Relaxed structures: Ti4In2CN

A uniaxial stress strained Ti4In2CN along [11-20]. Positive strain is tensile. The atoms and the rest of the lattice relaxed, so that the only stress is the imposed one.

Ti4In2CN (P-3m1), -3% uniaxial strain along [11-20], relaxed in PBEsol (VASP):
{"group": "C2/m", "cell": {"a": 5.39, "b": 3.001, "c": 13.979, "beta": 90.06}, "sites": [["C", "2c", 0, 0, 0.5], ["In", "4i", 0.1604, 0.5, 0.2481], ["N", "2a", 0, 0, 0], ["Ti", "4i", 0.168, 0.5, 0.58], ["Ti", "4i", 0.168, 0.5, 0.9224]]}

Ti4In2CN (P-3m1), -1.5% uniaxial strain along [11-20], relaxed in PBEsol (VASP):
{"group": "C2/m", "cell": {"a": 5.376, "b": 3.047, "c": 13.926, "beta": 90.03}, "sites": [["C", "2c", 0, 0, 0.5], ["In", "4i", 0.1636, 0.5, 0.248], ["N", "2a", 0, 0, 0], ["Ti", "4i", 0.1673, 0.5, 0.5799], ["Ti", "4i", 0.1673, 0.5, 0.9229]]}

Ti4In2CN (P-3m1), +1.5% uniaxial strain along [11-20], relaxed in PBEsol (VASP):
{"group": "C2/m", "cell": {"a": 5.341, "b": 3.14, "c": 13.836, "beta": 90.02}, "sites": [["C", "2c", 0, 0, 0.5], ["In", "4i", 0.1695, 0.5, 0.7522], ["N", "2a", 0, 0, 0], ["Ti", "4i", 0.1661, 0.5, 0.4203], ["Ti", "4i", 0.1663, 0.5, 0.0764]]}

Ti4In2CN (P-3m1), +3% uniaxial strain along [11-20], relaxed in PBEsol (VASP):
{"group": "C2/m", "cell": {"a": 5.325, "b": 3.186, "c": 13.794, "beta": 90.04}, "sites": [["C", "2c", 0, 0, 0.5], ["In", "4i", 0.1723, 0.5, 0.7522], ["N", "2a", 0, 0, 0], ["Ti", "4i", 0.1656, 0.5, 0.4204], ["Ti", "4i", 0.166, 0.5, 0.0761]]}

Ti4In2CN (P-3m1), +3% uniaxial strain along [11-20], other dimensions held, relaxed in PBEsol (VASP):
{"group": "C2/m", "cell": {"a": 5.358, "b": 3.186, "c": 13.879, "beta": 90.0}, "sites": [["C", "2c", 0, 0, 0.5], ["In", "4i", 0.1709, 0.5, 0.2477], ["N", "2a", 0, 0, 0], ["Ti", "4i", 0.166, 0.5, 0.5792], ["Ti", "4i", 0.1662, 0.5, 0.9243]]}
